Relaxed structures: HfTiO4

In HfTiO4, every Ti atom was replaced by Nb or Sn. Each began in the structure of HfTiO4, and the atoms and the lattice relaxed within its symmetry.

HfNbO4 (R-3m), unstable to distortion according to a learned potential, relaxed in PBEsol (Quantum ESPRESSO):
{"group": "R-3m", "cell": {"a": 3.514, "c": 17.379}, "sites": [["Hf", "3a", 0, 0, 0], ["Nb", "3b", 0, 0, 0.5], ["O", "6c", 0, 0, 0.1259], ["O", "6c", 0, 0, 0.376]]}

HfNbO4 (R-3m), held on the lattice of HfTiO4, relaxed in PBEsol (Quantum ESPRESSO):
{"group": "R-3m", "cell": {"a": 3.488, "c": 16.767}, "sites": [["Hf", "3a", 0, 0, 0], ["Nb", "3b", 0, 0, 0.5], ["O", "6c", 0, 0, 0.1273], ["O", "6c", 0, 0, 0.3751]]}
